Relaxed structures: ScInAl2N4

Films of ScInAl2N4 with (11-20) faces were cut to different thicknesses. Each has the bulk's composition, and bare surfaces. The in-plane lattice was held at the bulk's, and all atoms relaxed.

ScInAl2N4 (R-3m), relaxed in PBE (VASP):
{"group": "R-3m", "cell": {"a": 3.08, "c": 30.265}, "sites": [["Al", "6c", 0, 0, 0.2481], ["In", "3a", 0, 0, 0], ["N", "6c", 0, 0, 0.1227], ["N", "6c", 0, 0, 0.3819], ["Sc", "3b", 0, 0, 0.5]]}

The (11-20) surface of ScInAl2N4 (R-3m), 4.6 Å film, relaxed in PBE (VASP):
24
Lattice="10.2437 0 0 -0.9258 5.253 0 0 0 16.0795" pbc="T T F"
In -0.463 2.626 6.17
Sc 5.122 0 6.5
N 6.154 1.981 6.545
N 3.164 3.272 6.545
N 8.571 0.295 6.623
N 0.747 4.958 6.623
Al 2.315 1.547 6.742
Al 7.003 3.706 6.742
In 0 0 8.04
N 3.797 0.679 8.04
Al 7.43 1.179 8.04
N 1.027 2.236 8.04
Sc 4.659 2.626 8.04
N 8.291 3.017 8.04
Al 1.887 4.074 8.04
N 5.521 4.573 8.04
Al 2.315 1.547 9.337
Al 7.003 3.706 9.337
N 8.571 0.295 9.457
N 6.154 1.981 9.534
N 3.164 3.272 9.534
N 0.747 4.958 9.457
Sc 5.122 0 9.58
In -0.463 2.626 9.909

The (11-20) surface of ScInAl2N4 (R-3m), 6.2 Å film, relaxed in PBE (VASP):
32
Lattice="10.2437 0 0 -0.9258 5.253 0 0 0 17.6193" pbc="T T F"
In -0.463 2.626 6.27
Sc 5.122 0 6.425
N 8.675 0.388 6.489
N 6.099 2.073 6.526
N 3.219 3.18 6.526
N 0.643 4.865 6.489
Al 2.361 1.419 6.858
Al 6.956 3.834 6.858
Al 7.418 1.26 7.588
Al 1.9 3.993 7.588
N 3.745 0.562 7.873
N 1.004 2.218 7.91
N 8.313 3.035 7.91
N 5.573 4.691 7.873
In 0 0 7.963
Sc 4.659 2.626 7.956
Sc 5.122 0 9.664
N 8.776 0.408 9.709
N 6.036 2.064 9.747
In -0.463 2.626 9.656
N 3.282 3.189 9.747
N 0.542 4.844 9.709
Al 2.363 1.366 10.031
Al 6.955 3.887 10.031
Al 7.419 1.207 10.762
Al 1.899 4.046 10.762
N 3.682 0.553 11.093
N 1.105 2.239 11.13
N 8.212 3.014 11.13
N 5.636 4.7 11.093
Sc 4.659 2.626 11.194
In 0 0 11.349

The (11-20) surface of ScInAl2N4 (R-3m), 7.7 Å film, relaxed in PBE (VASP):
40
Lattice="10.2437 0 0 -0.9258 5.253 0 0 0 19.1591" pbc="T T F"
In -0.463 2.626 6.203
Sc 5.122 0 6.492
N 8.578 0.411 6.577
N 6.136 2.023 6.57
N 3.181 3.23 6.57
N 0.74 4.842 6.577
Al 2.368 1.454 6.802
Al 6.95 3.799 6.802
In 0 0 7.925
N 3.73 0.638 7.987
Al 7.404 1.265 7.954
N 1.065 2.122 8.032
Sc 4.659 2.626 7.976
N 8.253 3.131 8.032
Al 1.914 3.988 7.954
N 5.588 4.614 7.987
Sc 5.122 0 9.58
N 8.644 0.502 9.58
Al 2.331 1.384 9.58
N 6.148 1.987 9.58
In -0.463 2.626 9.58
N 3.169 3.266 9.58
Al 6.987 3.869 9.58
N 0.673 4.751 9.58
N 1.065 2.122 11.127
N 8.253 3.131 11.127
In 0 0 11.234
N 3.73 0.638 11.172
Al 7.404 1.265 11.205
Sc 4.659 2.626 11.183
Al 1.914 3.988 11.205
N 5.588 4.614 11.172
Al 2.368 1.454 12.357
Al 6.95 3.799 12.357
N 8.578 0.411 12.582
N 6.136 2.023 12.589
N 3.181 3.23 12.589
N 0.74 4.842 12.582
Sc 5.122 0 12.667
In -0.463 2.626 12.956
